Relaxed structures: HgZnSSe

Biaxial strain was applied to HgZnSSe in the (0001) plane. Positive strain is tensile. Indices refer to the conventional cell of the ordered crystal (R3m). The atoms and the rest of the lattice relaxed, so that the only stress is the imposed one.

HgZnSSe (R3m), relaxed in r2SCAN (our DFT code):
{"group": "R3m", "cell": {"a": 4.07, "c": 40.655}, "sites": [["Hg", "3a", 0, 0, 0.5046], ["Hg", "3a", 0, 0, 0.7517], ["S", "3a", 0, 0, 0.5673], ["S", "3a", 0, 0, 0.8135], ["Se", "3a", 0, 0, 0.0562], ["Se", "3a", 0, 0, 0.3103], ["Zn", "3a", 0, 0, 0.25], ["Zn", "3a", 0, 0, 0.9963]]}

HgZnSSe (R3m), relaxed in PBEsol (our DFT code):
{"group": "R3m", "cell": {"a": 4.044, "c": 40.312}, "sites": [["Hg", "3a", 0, 0, 0.5045], ["Hg", "3a", 0, 0, 0.7519], ["S", "3a", 0, 0, 0.5672], ["S", "3a", 0, 0, 0.8136], ["Se", "3a", 0, 0, 0.0565], ["Se", "3a", 0, 0, 0.3103], ["Zn", "3a", 0, 0, 0.2497], ["Zn", "3a", 0, 0, 0.9963]]}

HgZnSSe (R3m), relaxed in optPBE-vdW (VASP):
{"group": "R3m", "cell": {"a": 4.141, "c": 41.374}, "sites": [["Hg", "3a", 0, 0, 0.2482], ["Hg", "3a", 0, 0, 0.4953], ["S", "3a", 0, 0, 0.1864], ["S", "3a", 0, 0, 0.4326], ["Se", "3a", 0, 0, 0.6897], ["Se", "3a", 0, 0, 0.9438], ["Zn", "3a", 0, 0, 0.0038], ["Zn", "3a", 0, 0, 0.7501]]}

HgZnSSe (R3m), relaxed in r2SCAN+SOC (our DFT code):
{"group": "R3m", "cell": {"a": 4.065, "c": 40.538}, "sites": [["Hg", "3a", 0, 0, 0.2482], ["Hg", "3a", 0, 0, 0.4956], ["S", "3a", 0, 0, 0.1864], ["S", "3a", 0, 0, 0.4329], ["Se", "3a", 0, 0, 0.6897], ["Se", "3a", 0, 0, 0.9435], ["Zn", "3a", 0, 0, 0.0036], ["Zn", "3a", 0, 0, 0.7502]]}

HgZnSSe (R3m), relaxed in r2SCANh (our DFT code):
{"group": "R3m", "cell": {"a": 4.067, "c": 40.547}, "sites": [["Hg", "3a", 0, 0, 0.5044], ["Hg", "3a", 0, 0, 0.7517], ["S", "3a", 0, 0, 0.5671], ["S", "3a", 0, 0, 0.8136], ["Se", "3a", 0, 0, 0.0565], ["Se", "3a", 0, 0, 0.3104], ["Zn", "3a", 0, 0, 0.2499], ["Zn", "3a", 0, 0, 0.9964]]}

HgZnSSe (R3m), relaxed in LDA (CP2K):
{"group": "R3m", "cell": {"a": 4.009, "c": 40.021}, "sites": [["Hg", "3a", 0, 0, 0.5046], ["Hg", "3a", 0, 0, 0.7519], ["S", "3a", 0, 0, 0.5674], ["S", "3a", 0, 0, 0.8137], ["Se", "3a", 0, 0, 0.0563], ["Se", "3a", 0, 0, 0.3102], ["Zn", "3a", 0, 0, 0.2496], ["Zn", "3a", 0, 0, 0.9962]]}

HgZnSSe (R3m), -0.5% biaxial strain in the (0001) plane, relaxed in r2SCAN (our DFT code):
{"group": "R3m", "cell": {"a": 4.05, "c": 40.81}, "sites": [["Hg", "3a", 0, 0, 0.2481], ["Hg", "3a", 0, 0, 0.4951], ["S", "3a", 0, 0, 0.1866], ["S", "3a", 0, 0, 0.4328], ["Se", "3a", 0, 0, 0.6899], ["Se", "3a", 0, 0, 0.944], ["Zn", "3a", 0, 0, 0.0036], ["Zn", "3a", 0, 0, 0.7499]]}

HgZnSSe (R3m), -0.5% biaxial strain in the (0001) plane, relaxed in PBEsol (our DFT code):
{"group": "R3m", "cell": {"a": 4.024, "c": 40.47}, "sites": [["Hg", "3a", 0, 0, 0.2479], ["Hg", "3a", 0, 0, 0.4953], ["S", "3a", 0, 0, 0.1865], ["S", "3a", 0, 0, 0.4329], ["Se", "3a", 0, 0, 0.6898], ["Se", "3a", 0, 0, 0.9437], ["Zn", "3a", 0, 0, 0.0036], ["Zn", "3a", 0, 0, 0.7502]]}

HgZnSSe (R3m), -0.5% biaxial strain in the (0001) plane, relaxed in optPBE-vdW (VASP):
{"group": "R3m", "cell": {"a": 4.121, "c": 41.532}, "sites": [["Hg", "3a", 0, 0, 0.248], ["Hg", "3a", 0, 0, 0.4951], ["S", "3a", 0, 0, 0.1866], ["S", "3a", 0, 0, 0.4327], ["Se", "3a", 0, 0, 0.6899], ["Se", "3a", 0, 0, 0.944], ["Zn", "3a", 0, 0, 0.0037], ["Zn", "3a", 0, 0, 0.75]]}

HgZnSSe (R3m), -0.5% biaxial strain in the (0001) plane, relaxed in r2SCANh (our DFT code):
{"group": "R3m", "cell": {"a": 4.046, "c": 40.701}, "sites": [["Hg", "3a", 0, 0, 0.2481], ["Hg", "3a", 0, 0, 0.4953], ["S", "3a", 0, 0, 0.1866], ["S", "3a", 0, 0, 0.433], ["Se", "3a", 0, 0, 0.6898], ["Se", "3a", 0, 0, 0.9437], ["Zn", "3a", 0, 0, 0.0035], ["Zn", "3a", 0, 0, 0.75]]}

HgZnSSe (R3m), -0.5% biaxial strain in the (0001) plane, relaxed in LDA (CP2K):
{"group": "R3m", "cell": {"a": 3.989, "c": 40.182}, "sites": [["Hg", "3a", 0, 0, 0.2479], ["Hg", "3a", 0, 0, 0.4951], ["S", "3a", 0, 0, 0.1865], ["S", "3a", 0, 0, 0.4327], ["Se", "3a", 0, 0, 0.6899], ["Se", "3a", 0, 0, 0.9439], ["Zn", "3a", 0, 0, 0.0037], ["Zn", "3a", 0, 0, 0.7503]]}

HgZnSSe (R3m), -1% biaxial strain in the (0001) plane, relaxed in r2SCAN (our DFT code):
{"group": "R3m", "cell": {"a": 4.029, "c": 40.965}, "sites": [["Hg", "3a", 0, 0, 0.2479], ["Hg", "3a", 0, 0, 0.4949], ["S", "3a", 0, 0, 0.1868], ["S", "3a", 0, 0, 0.4329], ["Se", "3a", 0, 0, 0.69], ["Se", "3a", 0, 0, 0.9442], ["Zn", "3a", 0, 0, 0.0035], ["Zn", "3a", 0, 0, 0.7498]]}

HgZnSSe (R3m), -1% biaxial strain in the (0001) plane, relaxed in PBEsol (our DFT code):
{"group": "R3m", "cell": {"a": 4.004, "c": 40.629}, "sites": [["Hg", "3a", 0, 0, 0.505], ["Hg", "3a", 0, 0, 0.7523], ["S", "3a", 0, 0, 0.567], ["S", "3a", 0, 0, 0.8133], ["Se", "3a", 0, 0, 0.0561], ["Se", "3a", 0, 0, 0.31], ["Zn", "3a", 0, 0, 0.2499], ["Zn", "3a", 0, 0, 0.9965]]}

HgZnSSe (R3m), -1% biaxial strain in the (0001) plane, relaxed in optPBE-vdW (VASP):
{"group": "R3m", "cell": {"a": 4.1, "c": 41.692}, "sites": [["Hg", "3a", 0, 0, 0.2478], ["Hg", "3a", 0, 0, 0.4949], ["S", "3a", 0, 0, 0.1867], ["S", "3a", 0, 0, 0.4328], ["Se", "3a", 0, 0, 0.6901], ["Se", "3a", 0, 0, 0.9442], ["Zn", "3a", 0, 0, 0.0036], ["Zn", "3a", 0, 0, 0.7499]]}

HgZnSSe (R3m), -1% biaxial strain in the (0001) plane, relaxed in r2SCANh (our DFT code):
{"group": "R3m", "cell": {"a": 4.026, "c": 40.856}, "sites": [["Hg", "3a", 0, 0, 0.5049], ["Hg", "3a", 0, 0, 0.7521], ["S", "3a", 0, 0, 0.5669], ["S", "3a", 0, 0, 0.8133], ["Se", "3a", 0, 0, 0.0561], ["Se", "3a", 0, 0, 0.31], ["Zn", "3a", 0, 0, 0.2501], ["Zn", "3a", 0, 0, 0.9966]]}

HgZnSSe (R3m), -1% biaxial strain in the (0001) plane, relaxed in LDA (CP2K):
{"group": "R3m", "cell": {"a": 3.969, "c": 40.345}, "sites": [["Hg", "3a", 0, 0, 0.5051], ["Hg", "3a", 0, 0, 0.7523], ["S", "3a", 0, 0, 0.5672], ["S", "3a", 0, 0, 0.8134], ["Se", "3a", 0, 0, 0.0559], ["Se", "3a", 0, 0, 0.3099], ["Zn", "3a", 0, 0, 0.2498], ["Zn", "3a", 0, 0, 0.9964]]}

HgZnSSe (R3m), -1.5% biaxial strain in the (0001) plane, relaxed in r2SCAN (our DFT code):
{"group": "R3m", "cell": {"a": 4.009, "c": 41.121}, "sites": [["Hg", "3a", 0, 0, 0.2477], ["Hg", "3a", 0, 0, 0.4946], ["S", "3a", 0, 0, 0.187], ["S", "3a", 0, 0, 0.433], ["Se", "3a", 0, 0, 0.6902], ["Se", "3a", 0, 0, 0.9444], ["Zn", "3a", 0, 0, 0.0035], ["Zn", "3a", 0, 0, 0.7497]]}

HgZnSSe (R3m), -1.5% biaxial strain in the (0001) plane, relaxed in PBEsol (our DFT code):
{"group": "R3m", "cell": {"a": 3.984, "c": 40.794}, "sites": [["Hg", "3a", 0, 0, 0.5052], ["Hg", "3a", 0, 0, 0.7525], ["S", "3a", 0, 0, 0.5669], ["S", "3a", 0, 0, 0.8132], ["Se", "3a", 0, 0, 0.0559], ["Se", "3a", 0, 0, 0.3098], ["Zn", "3a", 0, 0, 0.25], ["Zn", "3a", 0, 0, 0.9966]]}

HgZnSSe (R3m), -1.5% biaxial strain in the (0001) plane, relaxed in optPBE-vdW (VASP):
{"group": "R3m", "cell": {"a": 4.079, "c": 41.853}, "sites": [["Hg", "3a", 0, 0, 0.2477], ["Hg", "3a", 0, 0, 0.4946], ["S", "3a", 0, 0, 0.1869], ["S", "3a", 0, 0, 0.4329], ["Se", "3a", 0, 0, 0.6902], ["Se", "3a", 0, 0, 0.9444], ["Zn", "3a", 0, 0, 0.0036], ["Zn", "3a", 0, 0, 0.7498]]}

HgZnSSe (R3m), -1.5% biaxial strain in the (0001) plane, relaxed in r2SCAN+SOC (our DFT code):
{"group": "R3m", "cell": {"a": 4.004, "c": 41.01}, "sites": [["Hg", "3a", 0, 0, 0.2475], ["Hg", "3a", 0, 0, 0.4948], ["S", "3a", 0, 0, 0.1869], ["S", "3a", 0, 0, 0.4332], ["Se", "3a", 0, 0, 0.6902], ["Se", "3a", 0, 0, 0.9441], ["Zn", "3a", 0, 0, 0.0033], ["Zn", "3a", 0, 0, 0.7499]]}

HgZnSSe (R3m), -1.5% biaxial strain in the (0001) plane, relaxed in r2SCANh (our DFT code):
{"group": "R3m", "cell": {"a": 4.006, "c": 41.012}, "sites": [["Hg", "3a", 0, 0, 0.2477], ["Hg", "3a", 0, 0, 0.4948], ["S", "3a", 0, 0, 0.1869], ["S", "3a", 0, 0, 0.4332], ["Se", "3a", 0, 0, 0.6902], ["Se", "3a", 0, 0, 0.9441], ["Zn", "3a", 0, 0, 0.0033], ["Zn", "3a", 0, 0, 0.7498]]}

HgZnSSe (R3m), -1.5% biaxial strain in the (0001) plane, relaxed in LDA (CP2K):
{"group": "R3m", "cell": {"a": 3.949, "c": 40.509}, "sites": [["Hg", "3a", 0, 0, 0.2475], ["Hg", "3a", 0, 0, 0.4946], ["S", "3a", 0, 0, 0.1868], ["S", "3a", 0, 0, 0.4329], ["Se", "3a", 0, 0, 0.6903], ["Se", "3a", 0, 0, 0.9443], ["Zn", "3a", 0, 0, 0.0035], ["Zn", "3a", 0, 0, 0.7501]]}

HgZnSSe (R3m), -1.5% biaxial strain in the (0001) plane, other dimensions held, relaxed in r2SCAN (our DFT code):
{"group": "R3m", "cell": {"a": 4.009, "c": 40.656}, "sites": [["Hg", "3a", 0, 0, 0.2478], ["Hg", "3a", 0, 0, 0.4948], ["S", "3a", 0, 0, 0.1867], ["S", "3a", 0, 0, 0.4327], ["Se", "3a", 0, 0, 0.69], ["Se", "3a", 0, 0, 0.9443], ["Zn", "3a", 0, 0, 0.0037], ["Zn", "3a", 0, 0, 0.7499]]}

HgZnSSe (R3m), -1.5% biaxial strain in the (0001) plane, other dimensions held, relaxed in PBEsol (our DFT code):
{"group": "R3m", "cell": {"a": 3.984, "c": 40.312}, "sites": [["Hg", "3a", 0, 0, 0.5051], ["Hg", "3a", 0, 0, 0.7523], ["S", "3a", 0, 0, 0.5672], ["S", "3a", 0, 0, 0.8134], ["Se", "3a", 0, 0, 0.056], ["Se", "3a", 0, 0, 0.31], ["Zn", "3a", 0, 0, 0.2498], ["Zn", "3a", 0, 0, 0.9963]]}

HgZnSSe (R3m), -1.5% biaxial strain in the (0001) plane, other dimensions held, relaxed in optPBE-vdW (VASP):
{"group": "R3m", "cell": {"a": 4.079, "c": 41.374}, "sites": [["Hg", "3a", 0, 0, 0.2478], ["Hg", "3a", 0, 0, 0.4948], ["S", "3a", 0, 0, 0.1866], ["S", "3a", 0, 0, 0.4326], ["Se", "3a", 0, 0, 0.6901], ["Se", "3a", 0, 0, 0.9443], ["Zn", "3a", 0, 0, 0.0038], ["Zn", "3a", 0, 0, 0.75]]}

HgZnSSe (R3m), -1.5% biaxial strain in the (0001) plane, other dimensions held, relaxed in r2SCANh (our DFT code):
{"group": "R3m", "cell": {"a": 4.006, "c": 40.546}, "sites": [["Hg", "3a", 0, 0, 0.2479], ["Hg", "3a", 0, 0, 0.495], ["S", "3a", 0, 0, 0.1867], ["S", "3a", 0, 0, 0.4329], ["Se", "3a", 0, 0, 0.69], ["Se", "3a", 0, 0, 0.944], ["Zn", "3a", 0, 0, 0.0036], ["Zn", "3a", 0, 0, 0.75]]}

HgZnSSe (R3m), -1.5% biaxial strain in the (0001) plane, other dimensions held, relaxed in LDA (CP2K):
{"group": "R3m", "cell": {"a": 3.949, "c": 40.015}, "sites": [["Hg", "3a", 0, 0, 0.2477], ["Hg", "3a", 0, 0, 0.4948], ["S", "3a", 0, 0, 0.1865], ["S", "3a", 0, 0, 0.4326], ["Se", "3a", 0, 0, 0.6901], ["Se", "3a", 0, 0, 0.9442], ["Zn", "3a", 0, 0, 0.0038], ["Zn", "3a", 0, 0, 0.7503]]}
